Relaxed structures: NaYIr5Ag5

Hydrostatic pressure was applied to NaYIr5Ag5. The atoms and the lattice relaxed at each pressure.

NaYIr5Ag5 (Cmm2), at 3 GPa, relaxed in PBEsol:
{"group": "Cmm2", "cell": {"a": 5.279, "b": 9.278, "c": 8.764}, "sites": [["Ag", "2b", 0, 0.5, 0.7666], ["Ag", "4c", 0.25, 0.25, 0.2524], ["Ag", "4e", 0, 0.3505, 0.4902], ["Ir", "2b", 0, 0.5, 0.172], ["Ir", "4c", 0.25, 0.25, 0.745], ["Ir", "4e", 0, 0.2965, 0.99], ["Na", "2a", 0, 0, 0.0245], ["Y", "2a", 0, 0, 0.5818]]}

NaYIr5Ag5 (Cmm2), at 6 GPa, relaxed in PBEsol:
{"group": "Cmm2", "cell": {"a": 5.247, "b": 9.215, "c": 8.706}, "sites": [["Ag", "2b", 0, 0.5, 0.7676], ["Ag", "4c", 0.25, 0.25, 0.2533], ["Ag", "4e", 0, 0.3513, 0.4902], ["Ir", "2b", 0, 0.5, 0.1759], ["Ir", "4c", 0.25, 0.25, 0.7442], ["Ir", "4e", 0, 0.2965, 0.9907], ["Na", "2a", 0, 0, 0.0219], ["Y", "2a", 0, 0, 0.578]]}

NaYIr5Ag5 (Cmm2), at 9 GPa, relaxed in PBEsol:
{"group": "Cmm2", "cell": {"a": 5.216, "b": 9.156, "c": 8.657}, "sites": [["Ag", "2b", 0, 0.5, 0.7684], ["Ag", "4c", 0.25, 0.25, 0.254], ["Ag", "4e", 0, 0.3518, 0.4903], ["Ir", "2b", 0, 0.5, 0.1792], ["Ir", "4c", 0.25, 0.25, 0.7435], ["Ir", "4e", 0, 0.2964, 0.9912], ["Na", "2a", 0, 0, 0.0208], ["Y", "2a", 0, 0, 0.5737]]}

NaYIr5Ag5 (Cmm2), at 12 GPa, relaxed in PBEsol:
{"group": "Cmm2", "cell": {"a": 5.189, "b": 9.101, "c": 8.614}, "sites": [["Ag", "2b", 0, 0.5, 0.7691], ["Ag", "4c", 0.25, 0.25, 0.2546], ["Ag", "4e", 0, 0.3522, 0.4904], ["Ir", "2b", 0, 0.5, 0.1818], ["Ir", "4c", 0.25, 0.25, 0.7429], ["Ir", "4e", 0, 0.2964, 0.9916], ["Na", "2a", 0, 0, 0.0199], ["Y", "2a", 0, 0, 0.5702]]}
